Relaxed structures: RuGa

In RuGa, every Ga atom was replaced by Al, Si, Ti or Hf. Each began in the structure of RuGa, and the atoms and the lattice relaxed within its symmetry.

RuGa (Pm-3m), relaxed in revPBE (SIESTA):
{"group": "Pm-3m", "cell": {"a": 3.054}, "sites": [["Ga", "1a", 0, 0, 0], ["Ru", "1b", 0.5, 0.5, 0.5]]}

RuHf (Pm-3m), relaxed in revPBE (SIESTA):
{"group": "Pm-3m", "cell": {"a": 3.263}, "sites": [["Hf", "1a", 0, 0, 0], ["Ru", "1b", 0.5, 0.5, 0.5]]}

RuAl (Pm-3m), held on the lattice of RuGa, relaxed in revPBE (SIESTA):
{"group": "Pm-3m", "cell": {"a": 3.054}, "sites": [["Al", "1a", 0, 0, 0], ["Ru", "1b", 0.5, 0.5, 0.5]]}
